Relaxed structures: InAlSb2

A uniaxial stress strained InAlSb2 along [11-20]. Positive strain is tensile. The atoms and the rest of the lattice relaxed, so that the only stress is the imposed one.

InAlSb2 (P3m1), -0.75% uniaxial strain along [11-20], relaxed in r2SCAN (VASP):
{"group": "Cm", "cell": {"a": 7.791, "b": 4.453, "c": 7.41, "beta": 90.0}, "sites": [["Al", "2a", 0.3331, 0, 0.9869], ["In", "2a", 0.1667, 0.5, 0.4908], ["Sb", "2a", 0.1655, 0.5, 0.8738], ["Sb", "2a", 0.3347, 0, 0.3486]]}

InAlSb2 (P3m1), -0.75% uniaxial strain along [11-20], relaxed in PBEsol (VASP):
{"group": "Cm", "cell": {"a": 7.764, "b": 4.437, "c": 7.37, "beta": 90.0}, "sites": [["Al", "2a", 0.3331, 0, 0.9864], ["In", "2a", 0.1668, 0.5, 0.4908], ["Sb", "2a", 0.1653, 0.5, 0.8736], ["Sb", "2a", 0.3348, 0, 0.3492]]}

InAlSb2 (P3m1), +0.75% uniaxial strain along [11-20], relaxed in r2SCAN (VASP):
{"group": "Cm", "cell": {"a": 7.751, "b": 4.521, "c": 7.393, "beta": 90.0}, "sites": [["Al", "2a", 0.3337, 0, 0.0135], ["In", "2a", 0.1665, 0.5, 0.5099], ["Sb", "2a", 0.168, 0.5, 0.1258], ["Sb", "2a", 0.3318, 0, 0.6508]]}

InAlSb2 (P3m1), +0.75% uniaxial strain along [11-20], relaxed in PBEsol (VASP):
{"group": "Cm", "cell": {"a": 7.722, "b": 4.504, "c": 7.352, "beta": 90.0}, "sites": [["Al", "2a", 0.1663, 0.5, 0.0141], ["In", "2a", 0.3335, 0, 0.5099], ["Sb", "2a", 0.1682, 0.5, 0.6502], ["Sb", "2a", 0.332, 0, 0.1259]]}

InAlSb2 (P3m1), +1.5% uniaxial strain along [11-20], relaxed in r2SCAN (VASP):
{"group": "Cm", "cell": {"a": 7.731, "b": 4.554, "c": 7.385, "beta": 90.01}, "sites": [["Al", "2a", 0.3341, 0, 0.0137], ["In", "2a", 0.1662, 0.5, 0.5103], ["Sb", "2a", 0.1694, 0.5, 0.1255], ["Sb", "2a", 0.3303, 0, 0.6505]]}

InAlSb2 (P3m1), +1.5% uniaxial strain along [11-20], relaxed in PBEsol (VASP):
{"group": "Cm", "cell": {"a": 7.701, "b": 4.538, "c": 7.343, "beta": 90.0}, "sites": [["Al", "2a", 0.1658, 0.5, 0.0143], ["In", "2a", 0.3339, 0, 0.5103], ["Sb", "2a", 0.1699, 0.5, 0.6498], ["Sb", "2a", 0.3304, 0, 0.1256]]}

InAlSb2 (P3m1), +1.5% uniaxial strain along [11-20], other dimensions held, relaxed in r2SCAN (VASP):
{"group": "Cm", "cell": {"a": 7.772, "b": 4.554, "c": 7.402, "beta": 90.0}, "sites": [["Al", "2a", 0.166, 0.5, 0.9864], ["In", "2a", 0.3338, 0, 0.4895], ["Sb", "2a", 0.169, 0.5, 0.3496], ["Sb", "2a", 0.3312, 0, 0.8744]]}

InAlSb2 (P3m1), +1.5% uniaxial strain along [11-20], other dimensions held, relaxed in PBEsol (VASP):
{"group": "Cm", "cell": {"a": 7.743, "b": 4.538, "c": 7.361, "beta": 90.0}, "sites": [["Al", "2a", 0.166, 0.5, 0.0142], ["In", "2a", 0.3338, 0, 0.5104], ["Sb", "2a", 0.1691, 0.5, 0.6497], ["Sb", "2a", 0.3311, 0, 0.1257]]}
